BaHfPt2 (Amm2)

The starting structure is that of CePt (Cmcm), with Ce replaced by equal parts of Ba and Hf in one ordered arrangement.

The geometry is from LDA (VASP, 500 eV cutoff) under symmetry constraints. Values from the machine-learned potential PET-OMAD-S follow a separate relaxation.

Computing times, on virtual CPUs of a shared server
Method | k-points | One run
LDA (VASP) | 9×11×11 | not given
SCAN (GPAW) | 9×11×11 | 7.3 min on 6 CPUs
PET-OMAD-S | n/a | under 1 s on 1 CPU
One run is the wall time to compute the 4-atom cell from scratch, at fixed geometry with those k-points, plus any analysis of its bands, orbitals and charges, which differs between methods.

A machine-learned potential finds that this structure, once disturbed, distorts and gains at least 123 meV per atom. The density of states is a broadened average over interpolated bands, and can be 20% or more from the value at the Fermi level itself. The Fermi velocity is from interpolated bands, which at times puts it 10 to 20% too low.

Property | LDA | PET-OMAD-S
Formation energy (eV/atom) | −0.585 | −0.581
Volume per atom (Å³) | 24.49 | 25.08
Bulk modulus (GPa) | n/a | 67
Density of states at E_F (states/eV per atom) | 0.72 | n/a
Mean Fermi velocity (10⁵ m/s) | 3.1 | n/a

It has no band gap in LDA, and the states at the Fermi level are mainly Hf d, Pt p and Pt d.

At 0 K, PET-OMAD-S finds it unstable, with imaginary vibration in a supercell of 64 atoms (down to 43i cm⁻¹).

The crystal is orthorhombic (Amm2). Its primitive cell in extended XYZ format, in Å:
4
Lattice="4.1612 0 0 0 1.8088 6.507 0 -1.8088 6.507" pbc="T T T"
Ba 2.081 0 10.937
Hf 0 0 1.349
Pt 2.081 0 7.777
Pt 0 0 5.965